Relaxed structures: Mo2S3Se

In Mo2S3Se, one Mo atom in 8 (next to 2 S and 4 Se) was replaced by Fe, In or W. All runs used one cell of 24 atoms, in which the atoms and the lattice relaxed.

Mo2S3Se (Imm2), relaxed in r2SCAN+D3(BJ) (VASP):
{"group": "Imm2", "cell": {"a": 3.201, "b": 25.054, "c": 5.542}, "sites": [["Mo", "2a", 0, 0, 0.6719], ["Mo", "2b", 0, 0.5, 0.6609], ["Mo", "4d", 0, 0.2499, 0.3335], ["S", "4d", 0, 0.1884, 0.6675], ["S", "4d", 0, 0.3116, 0.6663], ["S", "4d", 0, 0.4381, 0.3327], ["Se", "4d", 0, 0.0672, 0.3336]]}

Mo2S3Se (Imm2), relaxed in rev-vdW-DF2 (VASP):
{"group": "Imm2", "cell": {"a": 3.2, "b": 25.068, "c": 5.539}, "sites": [["Mo", "2a", 0, 0, 0.3389], ["Mo", "2b", 0, 0.5, 0.3282], ["Mo", "4d", 0, 0.2501, 0.6665], ["S", "4d", 0, 0.0625, 0.6673], ["S", "4d", 0, 0.1878, 0.3338], ["S", "4d", 0, 0.3122, 0.3325], ["Se", "4d", 0, 0.432, 0.6663]]}

Fe substituting for Mo (next to 2 S and 4 Se) in Mo2S3Se (Imm2), 1 in 8, spin-polarized, relaxed in r2SCAN+D3(BJ) (VASP):
24
Lattice="3.1921 0 -5.5591 3.1923 0 5.5592 1.5961 -12.4668 2.7796" pbc="T T T"
Mo 3.2 0 -3.774
Mo 3.192 -6.231 -1.844
Se 3.238 -1.63 -1.85
S 4.787 -7.779 -0.918
S 4.789 -4.693 -0.913
Mo 1.596 0 -0.893
Fe 4.788 0 -0.85
Se 4.835 -10.837 0.93
Mo 1.596 -6.233 0.934
Mo 4.788 -6.235 0.935
S 1.596 -1.562 0.904
S 4.788 -1.525 0.899
Mo 3.184 0 1.786
S 3.191 -7.778 1.863
S 6.385 -7.774 1.866
S 3.193 -4.689 1.861
S 6.384 -4.687 1.861
S 3.192 -10.905 3.684
S 6.384 -10.942 3.678
Mo 3.192 -6.233 3.714
Se 3.146 -1.63 3.71
S 4.789 -7.778 4.641
S 4.788 -4.689 4.643
Se 4.742 -10.837 6.489

Fe substituting for Mo (next to 2 S and 4 Se) in Mo2S3Se (Imm2), 1 in 8, spin-polarized, relaxed in rev-vdW-DF2 (VASP):
24
Lattice="3.1843 0 -5.5506 3.1843 0 5.5506 1.5922 -12.4622 2.7753" pbc="T T T"
Mo 3.192 0 -3.775
Mo 3.184 -6.229 -1.839
Se 3.243 -1.645 -1.844
S 4.775 -7.794 -0.914
S 4.778 -4.676 -0.909
Mo 1.592 0 -0.901
Fe 4.776 0 -0.825
Se 4.835 -10.817 0.931
Mo 1.592 -6.231 0.935
Mo 4.776 -6.233 0.936
S 1.592 -1.579 0.895
S 4.776 -1.54 0.886
Mo 3.176 0 1.775
S 3.183 -7.793 1.862
S 6.37 -7.786 1.866
S 3.185 -4.669 1.861
S 6.367 -4.668 1.861
S 3.184 -10.883 3.67
S 6.369 -10.922 3.661
Mo 3.185 -6.231 3.71
Se 3.126 -1.645 3.706
S 4.778 -7.793 4.636
S 4.775 -4.669 4.637
Se 4.718 -10.817 6.482

In substituting for Mo (next to 2 S and 4 Se) in Mo2S3Se (Imm2), 1 in 8, relaxed in r2SCAN+D3(BJ) (VASP):
24
Lattice="3.2312 0 -5.6885 3.2288 0 5.6871 1.6144 -12.4803 2.8435" pbc="T T T"
Mo 3.178 0 -3.838
Se 3.127 -1.741 -1.972
Mo 3.23 -6.238 -1.887
In 4.845 0 -0.958
S 4.845 -7.767 -0.939
S 4.845 -4.713 -0.932
Mo 1.615 0 -0.875
Se 4.741 -10.739 0.872
Mo 1.615 -6.244 0.958
Mo 4.844 -6.242 0.956
S 4.845 -1.602 1.021
S 1.614 -1.517 0.961
Mo 3.283 0 1.85
S 3.23 -7.765 1.915
S 6.459 -7.767 1.912
S 3.23 -4.713 1.905
S 6.459 -4.713 1.904
Se 3.333 -1.74 3.716
S 3.229 -10.964 3.805
Mo 3.229 -6.236 3.802
S 6.459 -10.878 3.864
S 4.844 -7.768 4.749
S 4.845 -4.715 4.759
Se 4.947 -10.74 6.56

In substituting for Mo (next to 2 S and 4 Se) in Mo2S3Se (Imm2), 1 in 8, relaxed in rev-vdW-DF2 (VASP):
24
Lattice="3.2171 0 -5.6571 3.2161 0 5.6566 1.6081 -12.5489 2.8283" pbc="T T T"
Mo 3.178 0 -3.815
Se 3.094 -1.8 -1.967
Mo 3.216 -6.272 -1.87
In 4.827 0 -0.988
S 4.825 -7.82 -0.927
S 4.824 -4.73 -0.918
Mo 1.608 0 -0.876
Se 4.702 -10.749 0.862
Mo 1.608 -6.28 0.96
Mo 4.824 -6.277 0.959
S 4.825 -1.621 1.008
S 1.608 -1.532 0.95
Mo 3.256 0 1.843
S 3.217 -7.818 1.914
S 6.432 -7.819 1.91
S 3.216 -4.728 1.902
S 6.433 -4.729 1.901
Se 3.34 -1.801 3.69
S 3.216 -11.017 3.778
S 6.433 -10.928 3.837
Mo 3.216 -6.269 3.789
S 4.824 -7.821 4.73
S 4.825 -4.731 4.742
Se 4.948 -10.748 6.518

W substituting for Mo (next to 2 S and 4 Se) in Mo2S3Se (Imm2), 1 in 8, relaxed in r2SCAN+D3(BJ) (VASP):
24
Lattice="3.2026 0 -5.5421 3.2025 0 5.5421 1.6013 -12.5324 2.771" pbc="T T T"
Mo 3.207 0 -3.726
Mo 3.203 -6.264 -1.848
Se 3.201 -1.685 -1.849
S 4.804 -7.81 -0.928
S 4.804 -4.723 -0.922
Mo 1.601 0 -0.886
W 4.804 0 -0.891
Se 4.803 -10.847 0.922
Mo 1.601 -6.269 0.923
Mo 4.804 -6.269 0.923
S 1.601 -1.554 0.928
S 4.804 -1.552 0.925
S 3.203 -7.81 1.85
S 6.405 -7.81 1.85
S 3.202 -4.722 1.843
S 6.405 -4.722 1.843
Mo 3.198 0 1.817
S 3.203 -10.979 3.699
S 6.405 -10.98 3.696
Mo 3.203 -6.264 3.694
Se 3.204 -1.685 3.693
S 4.804 -7.81 4.614
S 4.804 -4.723 4.621
Se 4.805 -10.847 6.464

W substituting for Mo (next to 2 S and 4 Se) in Mo2S3Se (Imm2), 1 in 8, relaxed in rev-vdW-DF2 (VASP):
24
Lattice="3.2018 0 -5.5399 3.2018 0 5.5399 1.6009 -12.5449 2.77" pbc="T T T"
Mo 3.206 0 -3.723
Mo 3.202 -6.27 -1.847
Se 3.199 -1.707 -1.849
S 4.803 -7.831 -0.928
S 4.802 -4.714 -0.921
Mo 1.601 0 -0.887
W 4.803 0 -0.891
Se 4.8 -10.838 0.921
Mo 1.601 -6.275 0.923
Mo 4.803 -6.275 0.923
S 1.601 -1.568 0.928
S 4.803 -1.568 0.926
S 3.202 -7.83 1.85
S 6.403 -7.831 1.849
S 3.201 -4.714 1.842
S 6.404 -4.714 1.842
Mo 3.198 0 1.817
S 3.202 -10.977 3.698
S 6.404 -10.977 3.696
Mo 3.202 -6.269 3.693
Se 3.204 -1.707 3.691
S 4.802 -7.831 4.612
S 4.803 -4.715 4.62
Se 4.805 -10.838 6.461
